Triclinic Ba2CaB2Se4O2 from first principles

This crystal was modelled from Ba2CaB2S6 (C2/m) by replacing 66.7% of the S by Se in an ordered pattern, then replacing S by O.

The DFT code relaxed the cell in PBEsol, with the DFT code's soft PAW datasets, plane waves to 420 eV, Gaussian smearing of 0.02 eV. That geometry also served for the hybrid HSE06. A copy was also relaxed with the machine-learned potential SevenNet-0+D3(BJ).

Computing times, on virtual CPUs of a shared Intel Xeon server
Method | k-points | One run
PBEsol | 5×5×4 | 4.3 min on 1 CPU
r2SCAN | 5×5×4 | 4 min on 1 CPU
HSE06 | 3×3×2 | 3 min on 1 CPU
DD-RSH-CAM | 3×3×2 | 4.9 min on 1 CPU
SevenNet-0+D3(BJ) | n/a | under 1 s on 1 CPU
One run is the wall time to compute the 11-atom cell from scratch, at fixed geometry with those k-points, plus any analysis of its bands, orbitals and charges, which differs between methods. One run of DD-RSH-CAM leaves out the run for its permittivity.

An atom moved by 2.1 Å as the cell relaxed, so its bonds may not be those that it was built with. The cell's proportions changed by 100% as it relaxed.

The crystal is triclinic (P-1). Its primitive cell in extended XYZ format, in Å:
11
Lattice="6.0445 -3.3126 -2.1748 5.7002 2.8559 -0.6249 -5.66 1.8085 8.6467" pbc="T T T"
B 4.642 -0.343 0.336
B 1.442 1.694 5.511
Se 2.787 -0.103 1.061
Se 3.297 1.455 4.786
Se -0.773 1.06 2.68
Se 6.858 0.292 3.167
O 0.732 0.726 6.063
O 5.352 0.626 -0.216
Ca 0 0 0
Ba -1.773 1.801 5.925
Ba 7.858 -0.449 -0.078

At 0 K, PBEsol finds no imaginary vibration at the zone centre.

Property | PBEsol | HSE06 | SevenNet-0+D3(BJ)
Band gap (eV) | 2.53 | 3.55 | n/a
Formation energy (eV/atom) | −1.781 | n/a | −1.794
Volume per atom (Å³) | 22.73 | n/a | 22.67
Mean static permittivity | 10.8 | n/a | n/a
Bulk modulus (GPa) | 33 | n/a | 33

In PBEsol the gap is indirect; the valence edge is mainly Se p; the conduction edge is mainly Ba d and B p.